Relaxed structures: NaEuS2

In NaEuS2, a fraction x of the Eu atoms was replaced by Bi. Every composition used one cell of 12 atoms with 3 of these sites, and the atoms and the lattice relaxed.

NaEuS2 (R-3m), spin-polarized, relaxed in PBEsol:
{"group": "R-3m", "cell": {"a": 4.036, "c": 19.546}, "sites": [["Eu", "3b", 0, 0, 0.5], ["Na", "3a", 0, 0, 0], ["S", "6c", 0, 0, 0.2436]]}

NaEuS2 (R-3m), spin-polarized, relaxed in r2SCAN:
{"group": "R-3m", "cell": {"a": 4.107, "c": 19.561}, "sites": [["Eu", "3b", 0, 0, 0.5], ["Na", "3a", 0, 0, 0], ["S", "6c", 0, 0, 0.2437]]}

NaEuS2 (R-3m), spin-polarized, relaxed in HSE06:
{"group": "R-3m", "cell": {"a": 4.077, "c": 19.704}, "sites": [["Eu", "3b", 0, 0, 0.5], ["Na", "3a", 0, 0, 0], ["S", "6c", 0, 0, 0.2425]]}

Na3Eu2BiS6 (C2/m), spin-polarized, relaxed in r2SCAN:
{"group": "C2/m", "cell": {"a": 7.085, "b": 12.273, "c": 6.99, "beta": 109.71}, "sites": [["Bi", "2c", 0, 0, 0.5], ["Eu", "4h", 0, 0.3331, 0.5], ["Na", "2b", 0, 0.5, 0], ["Na", "4g", 0, 0.1643, 0], ["S", "4i", 0.2458, 0.5, 0.7334], ["S", "8j", 0.2438, 0.1659, 0.734]]}

Na3Eu2BiS6 (C2/m), spin-polarized, relaxed in HSE06:
{"group": "C2/m", "cell": {"a": 7.049, "b": 12.209, "c": 7.02, "beta": 109.53}, "sites": [["Bi", "2c", 0, 0, 0.5], ["Eu", "4h", 0, 0.3331, 0.5], ["Na", "2b", 0, 0.5, 0], ["Na", "4g", 0, 0.1637, 0], ["S", "4i", 0.2408, 0.5, 0.7298], ["S", "8j", 0.2445, 0.1678, 0.73]]}

Na3EuBi2S6 (C2/m), spin-polarized, relaxed in r2SCAN:
{"group": "C2/m", "cell": {"a": 7.001, "b": 12.202, "c": 7.108, "beta": 109.35}, "sites": [["Bi", "4h", 0, 0.3336, 0.5], ["Eu", "2c", 0, 0, 0.5], ["Na", "2b", 0, 0.5, 0], ["Na", "4g", 0, 0.1699, 0], ["S", "4i", 0.2454, 0.5, 0.7383], ["S", "8j", 0.2456, 0.1677, 0.7359]]}

Na3EuBi2S6 (C2/m), spin-polarized, relaxed in HSE06:
{"group": "C2/m", "cell": {"a": 6.99, "b": 12.172, "c": 7.119, "beta": 109.28}, "sites": [["Bi", "4h", 0, 0.334, 0.5], ["Eu", "2c", 0, 0, 0.5], ["Na", "2b", 0, 0.5, 0], ["Na", "4g", 0, 0.1703, 0], ["S", "4i", 0.2475, 0.5, 0.7348], ["S", "8j", 0.2423, 0.1658, 0.7325]]}

NaBiS2 (R-3m), relaxed in HSE06:
{"group": "R-3m", "cell": {"a": 4.037, "c": 20.321}, "sites": [["Bi", "3b", 0, 0, 0.5], ["Na", "3a", 0, 0, 0], ["S", "6c", 0, 0, 0.2453]]}
